Relaxed structures: HfTiSi2

In HfTiSi2, every Ti atom was replaced by Co or Ta. Each began in the structure of HfTiSi2, and the atoms and the lattice relaxed within its symmetry.

HfCoSi2 (Pmmm), held on the lattice of HfTiSi2, spin-polarized, relaxed in PBEsol (VASP):
{"group": "Pmmm", "cell": {"a": 3.744, "b": 3.843, "c": 4.321}, "sites": [["Co", "1d", 0.5, 0, 0.5], ["Hf", "1a", 0, 0, 0], ["Si", "1f", 0.5, 0.5, 0], ["Si", "1g", 0, 0.5, 0.5]]}
